Computed properties of Cu2HOI (Pnma)

This crystal was built from Li2HOI (Pnma) by replacing Li by Cu.

How was it computed?
The geometry is from PBEsol (our DFT code, 420 eV cutoff) under symmetry constraints. Single-point runs followed with the hybrid B3LYP (VASP). Values from the machine-learned potential SevenNet-l3i5 follow a separate relaxation.

Computing times, on virtual CPUs of a shared Intel Xeon (Granite Rapids) server
Method | k-points | One run
PBEsol (our DFT code) | 2×4×4 | 2.4 min on 1 CPU
B3LYP (VASP) | 1×2×2 | not given
SevenNet-l3i5 | n/a | 1.2 s on 1 CPU
One run is the wall time to compute the 20-atom cell from scratch, at fixed geometry with those k-points, plus any analysis of its bands, orbitals and charges, which differs between methods.

A machine-learned potential finds that this structure, once disturbed, distorts and gains at least 21 meV per atom. Spin-orbit coupling is left out of the properties listed below, though the crystal holds I. The formation energy's elemental references include the I2 molecule.

Where are the atoms?
data_Cu2HOI
_symmetry_space_group_name_H-M 'Pnma'
_symmetry_Int_Tables_number 62
_cell_length_a 10.691
_cell_length_b 4.956
_cell_length_c 6.477
_cell_angle_alpha 90
_cell_angle_beta 90
_cell_angle_gamma 90
loop_
_atom_site_label
_atom_site_fract_x
_atom_site_fract_y
_atom_site_fract_z
H1 0.0428 0.25 0.7621
Cu1 0.139 0.5014 0.4502
O1 0.0217 0.25 0.6145
I1 0.1735 0.25 0.096

Cu has 2 I at 2.54 to 2.64 and 2 O at 2.06 to 2.16 Å.

What does the calculation predict?
Property | Method and value
Band gap (eV) | PBEsol gives 0.55, B3LYP gives 2.68
Formation energy (eV/atom) | PBEsol gives −0.409, SevenNet-l3i5 gives −0.402
Volume per atom (Å³) | PBEsol gives 17.16, SevenNet-l3i5 gives 17.99
Bulk modulus (GPa) | PBEsol gives 32
Harmonic-mean electron mass (m_e) | PBEsol gives 0.213

In PBEsol the gap is direct; the valence edge is mainly Cu d and O p.

What is known of its stability?
At 0 K, PBEsol finds it unstable, with imaginary vibration at the zone centre (down to 44i cm⁻¹).